Relaxed structures: La8Rh5Ag

In La8Rh5Ag, one La atom in 16 (next to 1 Ag and 2 Rh) was replaced by Zr or Sm. All runs used one cell of 28 atoms, in which the atoms and the lattice relaxed.

La8Rh5Ag (I-4), relaxed in r2SCAN:
{"group": "I-4", "cell": {"a": 9.171, "c": 8.893}, "sites": [["Ag", "2c", 0, 0.5, 0.25], ["La", "8g", 0.052, 0.2981, 0.9238], ["La", "8g", 0.0615, 0.1833, 0.3283], ["Rh", "2a", 0, 0, 0], ["Rh", "8g", 0.135, 0.2446, 0.6236]]}

La8Rh5Ag (I-4), relaxed in PBEsol:
{"group": "I-4", "cell": {"a": 9.001, "c": 8.768}, "sites": [["Ag", "2c", 0, 0.5, 0.25], ["La", "8g", 0.0562, 0.3017, 0.9266], ["La", "8g", 0.063, 0.1803, 0.3239], ["Rh", "2a", 0, 0, 0], ["Rh", "8g", 0.1337, 0.2467, 0.6226]]}

La8Rh5Ag (I-4), relaxed in HSE06:
{"group": "I-4", "cell": {"a": 9.184, "c": 8.917}, "sites": [["Ag", "2c", 0, 0.5, 0.25], ["La", "8g", 0.0508, 0.2971, 0.9229], ["La", "8g", 0.0604, 0.1839, 0.3298], ["Rh", "2a", 0, 0, 0], ["Rh", "8g", 0.1347, 0.2442, 0.6239]]}

La8Rh5Ag (I-4), relaxed in HSE12s:
{"group": "I-4", "cell": {"a": 9.198, "c": 8.928}, "sites": [["Ag", "2c", 0, 0.5, 0.25], ["La", "8g", 0.0505, 0.2966, 0.9226], ["La", "8g", 0.0603, 0.1839, 0.3303], ["Rh", "2a", 0, 0, 0], ["Rh", "8g", 0.1347, 0.2442, 0.6242]]}

Zr substituting for La (next to 1 Ag and 2 Rh) in La8Rh5Ag (I-4), 1 in 16, relaxed in r2SCAN:
28
Lattice="0.0833 0.0214 8.8433 -9.1502 -0.0122 -0.0848 -0.0121 -9.1248 -0.0201" pbc="T T T"
La -8.683 -6.402 0.563
La -0.499 -2.726 0.691
Rh -6.803 -3.553 0.79
Rh -2.371 -5.817 1.06
La -5.18 -6.175 1.321
La -4.108 -2.86 1.448
Ag -4.6 -9.027 2.134
La -1.649 -8.558 2.841
La -7.43 -0.643 2.871
Rh -7.828 -6.968 3.227
Rh -1.128 -2.257 3.345
La -1.879 -5.005 3.742
La -7.318 -4.177 3.69
Rh -4.577 -4.35 4.685
La -3.972 -1.661 5.005
La -5.049 -7.079 5.056
Rh -2.286 -7.901 5.474
Rh -6.8 -1.705 5.54
La -8.666 -7.496 5.803
La -0.491 -1.805 6.001
Ag -8.554 -4.583 6.753
Zr -5.841 -3.803 7.126
La -2.623 -5.096 7.305
Rh -6.176 -6.439 7.559
Rh -3.439 -2.382 7.669
La -2.705 -8.668 8.141
La -6.46 -0.461 8.08
Rh 0.051 -0.013 8.838

Zr substituting for La (next to 1 Ag and 2 Rh) in La8Rh5Ag (I-4), 1 in 16, relaxed in PBEsol:
28
Lattice="0.0614 0.0391 8.724 -8.9764 0.1354 -0.063 0.1354 -8.9522 -0.0398" pbc="T T T"
La -8.283 -6.05 0.486
La -0.478 -2.68 0.611
Rh -6.634 -3.266 0.846
Rh -2.128 -5.618 1.06
La -4.92 -6.006 1.415
La -3.911 -2.791 1.481
Ag -4.38 -8.865 2.073
La -1.473 -8.291 2.74
La -7.356 -0.497 2.846
Rh -7.62 -6.689 3.194
Rh -1.131 -2.139 3.243
La -7.097 -3.932 3.63
La -1.715 -4.868 3.724
Rh -4.433 -4.286 4.632
La -4.868 -7.001 4.922
La -3.969 -1.594 4.928
Rh -2.099 -7.688 5.377
Rh -6.747 -1.624 5.531
La -8.335 -7.087 5.81
La -0.614 -1.562 5.898
Ag -8.493 -4.106 6.492
Zr -5.765 -3.784 7.12
La -2.575 -4.985 7.171
Rh -5.586 -6.42 7.527
Rh -3.404 -2.289 7.554
La -2.573 -8.403 8.026
La -6.32 -0.418 8.017
Rh 0.156 -8.881 8.667

Zr substituting for La (next to 1 Ag and 2 Rh) in La8Rh5Ag (I-4), 1 in 16, relaxed in HSE06:
28
Lattice="0.0762 0.0028 8.857 -9.2313 -0.0074 -0.0768 -0.0075 -9.1095 -0.0009" pbc="T T T"
La -8.802 -6.416 0.611
Rh -6.876 -3.758 0.659
La -0.504 -2.696 0.725
Rh -2.395 -5.797 1.064
La -5.235 -6.15 1.332
La -4.15 -2.852 1.42
Ag -4.666 -9.011 2.168
La -1.697 -8.546 2.901
La -7.525 -0.574 2.918
Rh -7.885 -6.944 3.289
Rh -1.15 -2.216 3.35
La -1.895 -4.973 3.744
La -7.379 -4.158 3.706
Rh -4.582 -4.372 4.633
La -4.062 -1.69 5.019
La -5.06 -7.055 5.106
Rh -2.309 -7.882 5.541
Rh -6.908 -1.913 5.619
La -8.738 -7.392 5.853
La -0.555 -1.769 6.013
Ag -8.529 -4.453 6.863
Zr -5.758 -3.88 7.096
La -2.549 -5.079 7.334
Rh -6.327 -6.403 7.628
Rh -3.428 -2.38 7.689
La -6.571 -0.551 8.076
La -2.753 -8.659 8.183
Rh 0.053 -0.029 8.798

Zr substituting for La (next to 1 Ag and 2 Rh) in La8Rh5Ag (I-4), 1 in 16, relaxed in HSE12s:
28
Lattice="0.0729 0.0027 8.866 -9.2515 -0.0047 -0.0733 -0.0048 -9.1277 -0.0008" pbc="T T T"
La -8.826 -6.431 0.622
Rh -6.881 -3.795 0.648
La -0.501 -2.691 0.732
Rh -2.396 -5.803 1.068
La -5.244 -6.166 1.324
La -4.16 -2.856 1.413
Ag -4.677 -9.031 2.168
La -1.705 -8.561 2.914
La -7.547 -0.554 2.931
Rh -7.894 -6.946 3.297
Rh -1.153 -2.219 3.35
La -1.903 -4.974 3.74
La -7.389 -4.159 3.712
Rh -4.596 -4.38 4.661
La -4.076 -1.694 5.023
La -5.069 -7.061 5.12
Rh -2.315 -7.888 5.554
Rh -6.924 -1.944 5.639
La -8.765 -7.394 5.864
La -0.559 -1.771 6.011
Ag -8.545 -4.451 6.88
Zr -5.769 -3.894 7.107
La -2.551 -5.087 7.342
Rh -6.36 -6.403 7.639
Rh -3.446 -2.39 7.688
La -6.59 -0.557 8.081
La -2.748 -8.683 8.19
Rh 0.056 -0.03 8.797
